Relaxed structures: Mn4Fe2GeSi

One point defect at a time was put into Mn4Fe2GeSi: Fe-on-Si antisite; Ge-on-Mn antisite (site 1 of 3); Si-on-Mn antisite (site 3 of 3). The perfect cell has 32 atoms. Its lattice was held, and the atoms relaxed.

Mn4Fe2GeSi (P-4m2), spin-polarized, relaxed in r2SCAN+rVV10:
{"group": "P-4m2", "cell": {"a": 4.089, "c": 5.829}, "sites": [["Fe", "2g", 0, 0.5, 0.7407], ["Ge", "1b", 0.5, 0.5, 0], ["Mn", "1a", 0, 0, 0], ["Mn", "1c", 0.5, 0.5, 0.5], ["Mn", "2g", 0, 0.5, 0.2578], ["Si", "1d", 0, 0, 0.5]]}

A neutral Fe-on-Si antisite in Mn4Fe2GeSi (P-4m2), 32-atom cell, spin-polarized, relaxed in PBEsol (doubtful):
{"group": "I-4m2", "cell": {"a": 7.889, "c": 11.18}, "sites": [["Fe", "2a", 0, 0, 0], ["Fe", "8i", 0, 0.2507, 0.6228], ["Fe", "8i", 0, 0.2508, 0.1228], ["Ge", "8h", 0.2495, 0.2505, 0.75], ["Mn", "2c", 0, 0.5, 0.25], ["Mn", "2d", 0, 0.5, 0.75], ["Mn", "4e", 0, 0, 0.2498], ["Mn", "8g", 0.2499, 0.2499, 0.5], ["Mn", "8i", 0, 0.2481, 0.8788], ["Mn", "8i", 0, 0.2498, 0.3773], ["Si", "2b", 0, 0, 0.5], ["Si", "4f", 0, 0.5, 0.5003]]}

A neutral Fe-on-Si antisite in Mn4Fe2GeSi (P-4m2), 32-atom cell, spin-polarized, relaxed in r2SCAN+rVV10:
{"group": "I-4m2", "cell": {"a": 8.179, "c": 11.657}, "sites": [["Fe", "2a", 0, 0, 0], ["Fe", "8i", 0, 0.2483, 0.1187], ["Fe", "8i", 0, 0.2502, 0.6204], ["Ge", "8h", 0.2496, 0.2504, 0.75], ["Mn", "2c", 0, 0.5, 0.25], ["Mn", "2d", 0, 0.5, 0.75], ["Mn", "4e", 0, 0, 0.2509], ["Mn", "8g", 0.248, 0.248, 0.5], ["Mn", "8i", 0, 0.2504, 0.3788], ["Mn", "8i", 0, 0.2515, 0.8788], ["Si", "2b", 0, 0, 0.5], ["Si", "4f", 0, 0.5, 0.5009]]}

A neutral Ge-on-Mn antisite (site 1 of 3) in Mn4Fe2GeSi (P-4m2), 32-atom cell, spin-polarized, relaxed in PBEsol (doubtful):
{"group": "I-4m2", "cell": {"a": 7.889, "c": 11.18}, "sites": [["Fe", "8i", 0, 0.2483, 0.8738], ["Fe", "8i", 0, 0.2499, 0.3724], ["Ge", "2a", 0, 0, 0], ["Ge", "8g", 0.2462, 0.2462, 0.5], ["Mn", "2b", 0, 0, 0.5], ["Mn", "4f", 0, 0.5, 0.5002], ["Mn", "8h", 0.2497, 0.2503, 0.75], ["Mn", "8i", 0, 0.2497, 0.6273], ["Mn", "8i", 0, 0.2523, 0.128], ["Si", "2c", 0, 0.5, 0.25], ["Si", "2d", 0, 0.5, 0.75], ["Si", "4e", 0, 0, 0.253]]}

A neutral Ge-on-Mn antisite (site 1 of 3) in Mn4Fe2GeSi (P-4m2), 32-atom cell, spin-polarized, relaxed in r2SCAN+rVV10:
{"group": "I-4m2", "cell": {"a": 8.179, "c": 11.657}, "sites": [["Fe", "8i", 0, 0.2457, 0.8737], ["Fe", "8i", 0, 0.2514, 0.3697], ["Ge", "2a", 0, 0, 0], ["Ge", "8g", 0.2379, 0.2379, 0.5], ["Mn", "2b", 0, 0, 0.5], ["Mn", "4f", 0, 0.5, 0.0076], ["Mn", "8h", 0.244, 0.256, 0.25], ["Mn", "8i", 0, 0.2351, 0.1215], ["Mn", "8i", 0, 0.26, 0.6325], ["Si", "2c", 0, 0.5, 0.25], ["Si", "2d", 0, 0.5, 0.75], ["Si", "4e", 0, 0, 0.2627]]}

A neutral Si-on-Mn antisite (site 3 of 3) in Mn4Fe2GeSi (P-4m2), 32-atom cell, spin-polarized, relaxed in PBEsol (doubtful):
32
Lattice="0 7.8886 0 -7.8886 0 0 3.9443 3.9443 5.5901" pbc="T T T"
Mn 0 0.031 0.007
Mn 0 3.913 0.007
Mn -3.944 3.963 0.002
Mn -3.944 7.87 0.002
Mn -3.944 1.972 1.413
Fe -5.938 3.922 1.423
Fe -1.95 3.922 1.423
Mn -3.944 5.916 1.417
Mn 0 5.916 1.412
Fe -5.938 7.911 1.423
Fe -1.95 7.911 1.423
Si 0 1.972 1.513
Si -3.944 3.936 2.795
Mn -5.91 5.916 2.778
Mn -1.979 5.916 2.778
Si -3.944 7.897 2.795
Mn -5.876 9.861 2.808
Mn -2.013 9.861 2.808
Si 0 4.045 2.851
Si 0 7.788 2.851
Fe 0 9.861 4.094
Mn -1.974 3.944 4.165
Mn 1.974 3.944 4.165
Fe -3.944 5.916 4.15
Fe 0 5.916 4.174
Mn -1.974 7.889 4.165
Mn 1.974 7.889 4.165
Fe -3.944 9.861 4.183
Ge -1.926 5.916 5.541
Ge 1.926 5.916 5.541
Ge -1.972 9.861 5.585
Ge 1.972 9.861 5.585

A neutral Si-on-Mn antisite (site 3 of 3) in Mn4Fe2GeSi (P-4m2), 32-atom cell, spin-polarized, relaxed in r2SCAN+rVV10:
32
Lattice="0 8.1786 0 -8.1786 0 0 4.0893 4.0893 5.8287" pbc="T T T"
Ge -6.027 6.134 0.002
Ge -2.152 6.134 0.002
Mn 0 0.268 0.177
Mn 0 3.821 0.177
Mn 0 6.134 1.301
Mn -4.089 2.045 1.4
Fe -6.132 4.073 1.506
Fe -2.047 4.073 1.506
Fe -6.132 8.195 1.506
Fe -2.047 8.195 1.506
Mn -4.089 6.134 1.573
Si 0 2.045 1.776
Si -4.089 4.036 2.813
Si -4.089 8.232 2.813
Mn -6.117 2.045 2.884
Mn -2.062 2.045 2.884
Mn -1.959 6.134 2.89
Mn 1.959 6.134 2.89
Si 0 4.241 3.002
Si 0 8.027 3.002
Fe -4.089 6.134 4.198
Fe 0 10.223 4.227
Mn -2.168 4.064 4.339
Mn 2.168 4.064 4.339
Mn -2.168 8.204 4.339
Mn 2.168 8.204 4.339
Fe 0 6.134 4.38
Fe -4.089 10.223 4.396
Ge -2.04 6.134 5.775
Ge 2.04 6.134 5.775
Mn 0 8.223 5.772
Mn 0 12.224 5.772
